Relaxed structures: Ir5Pd

In Ir5Pd, every Ir atom was replaced by Co or Rh. Each began in the structure of Ir5Pd, and the atoms and the lattice relaxed within its symmetry.

Rh5Pd (P-3m1), relaxed in r2SCAN (VASP):
{"group": "P-3m1", "cell": {"a": 2.702, "c": 13.251}, "sites": [["Pd", "1b", 0, 0, 0.5], ["Rh", "1a", 0, 0, 0], ["Rh", "2d", "1/3", "2/3", 0.1654], ["Rh", "2d", "1/3", "2/3", 0.6711]]}

Co5Pd (P-3m1), held on the lattice of Ir5Pd, spin-polarized, relaxed in r2SCAN (VASP):
{"group": "P-3m1", "cell": {"a": 2.728, "c": 13.384}, "sites": [["Co", "1a", 0, 0, 0], ["Co", "2d", "1/3", "2/3", 0.1612], ["Co", "2d", "1/3", "2/3", 0.6788], ["Pd", "1b", 0, 0, 0.5]]}

Co5Pd (P-3m1), held on the lattice of Ir5Pd, spin-polarized, relaxed in PBEsol (VASP):
{"group": "P-3m1", "cell": {"a": 2.713, "c": 13.3}, "sites": [["Co", "1a", 0, 0, 0], ["Co", "2d", "1/3", "2/3", 0.1615], ["Co", "2d", "1/3", "2/3", 0.6861], ["Pd", "1b", 0, 0, 0.5]]}
